Relaxed structures: SrPbCdO2ICl

In SrPbCdO2ICl, every Cd atom was replaced by Mg, Zn or Hg. Each began in the structure of SrPbCdO2ICl, and the atoms and the lattice relaxed within its symmetry.

SrPbCdO2ICl (Cm), relaxed in HSE06:
{"group": "Cm", "cell": {"a": 12.318, "b": 4.061, "c": 8.109, "beta": 120.55}, "sites": [["Cd", "2a", 0.3016, 0.5, 0.2312], ["Cl", "2a", 0.2514, 0, 0.9669], ["I", "2a", 0.3787, 0, 0.6055], ["O", "2a", 0.1164, 0.5, 0.1763], ["O", "2a", 0.4896, 0.5, 0.3026], ["Pb", "2a", 0.0997, 0.5, 0.4412], ["Sr", "2a", 0.0046, 0, 0.0151]]}

SrPbCdO2ICl (Cm), relaxed in HISS+SOC:
{"group": "Cm", "cell": {"a": 12.281, "b": 4.03, "c": 8.057, "beta": 120.6}, "sites": [["Cd", "2a", 0.3018, 0.5, 0.2318], ["Cl", "2a", 0.2517, 0, 0.9684], ["I", "2a", 0.3792, 0, 0.6044], ["O", "2a", 0.1169, 0.5, 0.1784], ["O", "2a", 0.4895, 0.5, 0.3025], ["Pb", "2a", 0.0998, 0.5, 0.4404], ["Sr", "2a", 0.0032, 0, 0.0128]]}

SrPbMgO2ICl (Cm), relaxed in PBEsol:
{"group": "Cm", "cell": {"a": 12.013, "b": 3.946, "c": 7.808, "beta": 120.6}, "sites": [["Cl", "2a", 0.2542, 0, 0.9812], ["I", "2a", 0.3763, 0, 0.5962], ["Mg", "2a", 0.2993, 0.5, 0.2212], ["O", "2a", 0.1258, 0.5, 0.1784], ["O", "2a", 0.4802, 0.5, 0.2995], ["Pb", "2a", 0.1004, 0.5, 0.4482], ["Sr", "2a", 0.0059, 0, 0.0139]]}

SrPbMgO2ICl (Cm), relaxed in r2SCAN:
{"group": "Cm", "cell": {"a": 12.066, "b": 3.98, "c": 7.939, "beta": 120.43}, "sites": [["Cl", "2a", 0.2549, 0, 0.9857], ["I", "2a", 0.3784, 0, 0.6007], ["Mg", "2a", 0.2989, 0.5, 0.2193], ["O", "2a", 0.1273, 0.5, 0.1806], ["O", "2a", 0.4784, 0.5, 0.2963], ["Pb", "2a", 0.0982, 0.5, 0.4419], ["Sr", "2a", 0.006, 0, 0.0142]]}

SrPbMgO2ICl (Cm), relaxed in HISS+SOC:
{"group": "Cm", "cell": {"a": 11.996, "b": 3.964, "c": 7.94, "beta": 119.92}, "sites": [["Cl", "2a", 0.2444, 0.5, 0.0106], ["I", "2a", 0.1226, 0.5, 0.3977], ["Mg", "2a", 0.2006, 0, 0.78], ["O", "2a", 0.0217, 0, 0.706], ["O", "2a", 0.3722, 0, 0.8173], ["Pb", "2a", 0.4037, 0, 0.5635], ["Sr", "2a", 0.4926, 0.5, 0.9861]]}

SrPbZnO2ICl (Cm), relaxed in PBEsol (doubtful: two programs disagree under PBEsol):
{"group": "Cm", "cell": {"a": 11.376, "b": 3.997, "c": 8.086, "beta": 120.33}, "sites": [["Cl", "2a", 0.2562, 0, 0.97], ["I", "2a", 0.3842, 0, 0.6139], ["O", "2a", 0.1245, 0.5, 0.1773], ["O", "2a", 0.4791, 0.5, 0.2991], ["Pb", "2a", 0.1025, 0.5, 0.4475], ["Sr", "2a", 0.4979, 0.5, 0.0111], ["Zn", "2a", 0.2977, 0.5, 0.2198]]}

SrPbZnO2ICl (Cm), relaxed in r2SCAN (doubtful: two programs disagree under PBEsol):
{"group": "Cm", "cell": {"a": 11.436, "b": 4.037, "c": 8.256, "beta": 119.97}, "sites": [["Cl", "2a", 0.2421, 0.5, 0.0244], ["I", "2a", 0.1142, 0.5, 0.3805], ["O", "2a", 0.0224, 0, 0.7044], ["O", "2a", 0.3744, 0, 0.8213], ["Pb", "2a", 0.4006, 0, 0.5612], ["Sr", "2a", 0.0019, 0, 0.9885], ["Zn", "2a", 0.2023, 0, 0.7809]]}

SrPbZnO2ICl (Cm), relaxed in HISS+SOC:
{"group": "Cm", "cell": {"a": 11.422, "b": 4.012, "c": 8.262, "beta": 119.55}, "sites": [["Cl", "2a", 0.258, 0, 0.9791], ["I", "2a", 0.3852, 0, 0.6219], ["O", "2a", 0.1268, 0.5, 0.1814], ["O", "2a", 0.4771, 0.5, 0.2935], ["Pb", "2a", 0.0979, 0.5, 0.4336], ["Sr", "2a", 0.4994, 0.5, 0.0122], ["Zn", "2a", 0.2976, 0.5, 0.2171]]}

SrPbHgO2ICl (Cm), relaxed in PBEsol (doubtful: two programs disagree under PBEsol):
{"group": "Cm", "cell": {"a": 11.878, "b": 4.004, "c": 8.398, "beta": 123.27}, "sites": [["Cl", "2a", 0.2582, 0, 0.9269], ["Hg", "2a", 0.2984, 0.5, 0.2399], ["I", "2a", 0.3978, 0, 0.6233], ["O", "2a", 0.1089, 0.5, 0.1763], ["O", "2a", 0.49, 0.5, 0.3089], ["Pb", "2a", 0.1125, 0.5, 0.4582], ["Sr", "2a", 0.4762, 0.5, 0.0054]]}

SrPbHgO2ICl (Cm), relaxed in r2SCAN (doubtful: two programs disagree under PBEsol):
{"group": "Cm", "cell": {"a": 11.942, "b": 4.051, "c": 8.567, "beta": 122.82}, "sites": [["Cl", "2a", 0.2603, 0, 0.9358], ["Hg", "2a", 0.2988, 0.5, 0.2398], ["I", "2a", 0.3985, 0, 0.6274], ["O", "2a", 0.1099, 0.5, 0.1774], ["O", "2a", 0.4889, 0.5, 0.3051], ["Pb", "2a", 0.1086, 0.5, 0.4478], ["Sr", "2a", 0.4772, 0.5, 0.0053]]}

SrPbHgO2ICl (Cm), relaxed in HISS+SOC:
{"group": "Cm", "cell": {"a": 11.89, "b": 4.028, "c": 8.577, "beta": 122.46}, "sites": [["Cl", "2a", 0.2629, 0, 0.9412], ["Hg", "2a", 0.2994, 0.5, 0.2405], ["I", "2a", 0.3966, 0, 0.6269], ["O", "2a", 0.1127, 0.5, 0.1801], ["O", "2a", 0.4868, 0.5, 0.3027], ["Pb", "2a", 0.1064, 0.5, 0.4411], ["Sr", "2a", 0.4773, 0.5, 0.0062]]}

SrPbMgO2ICl (Cm), held on the lattice of SrPbCdO2ICl, relaxed in HSE06:
{"group": "Cm", "cell": {"a": 12.326, "b": 4.064, "c": 8.102, "beta": 120.54}, "sites": [["Cl", "2a", 0.2537, 0, 0.9968], ["I", "2a", 0.3759, 0, 0.6071], ["Mg", "2a", 0.2994, 0.5, 0.217], ["O", "2a", 0.1304, 0.5, 0.1832], ["O", "2a", 0.4757, 0.5, 0.2865], ["Pb", "2a", 0.0924, 0.5, 0.4279], ["Sr", "2a", 0.0145, 0, 0.0203]]}

SrPbMgO2ICl (Cm), held on the lattice of SrPbCdO2ICl, relaxed in PBEsol:
{"group": "Cm", "cell": {"a": 12.167, "b": 3.99, "c": 8.001, "beta": 121.64}, "sites": [["Cl", "2a", 0.2516, 0, 0.9881], ["I", "2a", 0.3784, 0, 0.5988], ["Mg", "2a", 0.2994, 0.5, 0.2208], ["O", "2a", 0.1266, 0.5, 0.1797], ["O", "2a", 0.4792, 0.5, 0.2942], ["Pb", "2a", 0.0993, 0.5, 0.4403], ["Sr", "2a", 0.0075, 0, 0.0169]]}

SrPbMgO2ICl (Cm), held on the lattice of SrPbCdO2ICl, relaxed in r2SCAN:
{"group": "Cm", "cell": {"a": 12.281, "b": 4.036, "c": 8.109, "beta": 121.32}, "sites": [["Cl", "2a", 0.2473, 0.5, 0.0072], ["I", "2a", 0.1206, 0.5, 0.3955], ["Mg", "2a", 0.2011, 0, 0.782], ["O", "2a", 0.0232, 0, 0.7099], ["O", "2a", 0.3711, 0, 0.8176], ["Pb", "2a", 0.404, 0, 0.5666], ["Sr", "2a", 0.4907, 0.5, 0.9824]]}

SrPbMgO2ICl (Cm), held on the lattice of SrPbCdO2ICl, relaxed in HISS+SOC:
{"group": "Cm", "cell": {"a": 12.285, "b": 4.031, "c": 8.053, "beta": 120.61}, "sites": [["Cl", "2a", 0.2466, 0.5, 0.0028], ["I", "2a", 0.1238, 0.5, 0.3949], ["Mg", "2a", 0.1999, 0, 0.7805], ["O", "2a", 0.0237, 0, 0.7133], ["O", "2a", 0.3697, 0, 0.815], ["Pb", "2a", 0.4071, 0, 0.5722], ["Sr", "2a", 0.487, 0.5, 0.9826]]}
